TiZnIn2 (P4/mmm)

TiZnIn2 was modelled from ScZnIn2 (P4/mmm) by replacing Sc by Ti.

Structure relaxed by r2SCAN in our DFT code. Relaxed separately: PBEsol (our DFT code).

Computing times, on virtual CPUs of a shared AMD EPYC server
Method | k-points | One run
r2SCAN (our DFT code) | 8×8×9 | 26 s on 1 CPU
PBEsol (our DFT code) | 8×8×9 | 11 s on 1 CPU
mBEEF (VASP) | 8×8×9 | not given
TPSS (VASP) | 8×8×9 | not given
HISS (our DFT code) | 7×7×7 | 44 s on 2 CPUs
HSE06 (our DFT code) | 7×7×7 | 40 s on 2 CPUs
RPA@r2SCAN (VASP) | n/a | not given
PBEsol+DMFT (w2dynamics) | 14×12×12 | not given
One run is the wall time to compute the 4-atom cell from scratch, at fixed geometry with those k-points, plus any analysis of its bands, orbitals and charges, which differs between methods. The RPA's time for a cell covers about twenty starts of its program, on the primitive cell and several k-meshes, which count as one run. DMFT's k-points and times are for primitive cells, which can have fewer atoms, and one run covers its bands and all the iterations of its loop.

The plasma energy is the unscreened one, from the bands' slopes on the Fermi surface, which was sampled on a fine grid of its own, and not on the k-mesh. It is not the plasmon's energy, which is shifted by transitions between bands. Among metals that have been measured, Drude fits to optical data mostly come within 10% of such values for simple and noble metals. They are up to about 40% lower for transition metals and their compounds, and lower still for strongly correlated ones. The mean over directions is a root mean square. The resistivity is only the part that phonons cause in a perfect, ordered crystal, by the Boltzmann equation with harmonic phonons and no thermal expansion. In tests, half of 74 compounds measured 1.1 to 2 times r2SCAN's value, or 1.2 to 2.1 times PBEsol's, in part from their defects. A quarter measured more, carbides often several times as much, and a few about a third less than was computed. The mean over directions is the inverse of the mean conductivity, and is near a polycrystal's value.

Formation energy (eV/atom): r2SCAN gives −0.174, PBEsol gives −0.156
Volume per atom (Å³): r2SCAN gives 18.54, PBEsol gives 18.12
Resistivity from phonons at 300 K (mean over directions), in μΩ cm: r2SCAN gives 10.4, PBEsol gives 9.9
Drude plasma energy (mean over directions), in eV: r2SCAN gives 4.59, PBEsol gives 4.58

It has no band gap in r2SCAN, and the states at the Fermi level are mainly Ti d. It has none in HISS or HSE06 either. Dynamical mean-field theory (PBEsol+DMFT in w2dynamics; U = 3.7 eV and J = 0.57 eV on Ti d) describes the paramagnet at 600 K. Such results depend on U and J. The paramagnet is a Fermi liquid. It has a mass enhancement of 1.2 and no large unscreened d moment.

At 0 K, r2SCAN finds no imaginary vibration in a supercell of 108 atoms. The RPA's numerical error is about 5 meV per atom in a crystal with a clear gap and 15 in one without, or at times three times that, so it doesn't resolve smaller differences. In RPA@r2SCAN (VASP), at the r2SCAN geometry, this crystal's formation energy from the elements is −0.153 eV/atom.

The crystal is tetragonal (P4/mmm). Its primitive cell in POSCAR format:
TiZnIn2
1.0
4.237 0 0
0 4.237 0
0 0 4.1311
Ti Zn In
1 1 2
Direct
0 0 0
0.5 0.5 0
0 0.5 0.5
0.5 0 0.5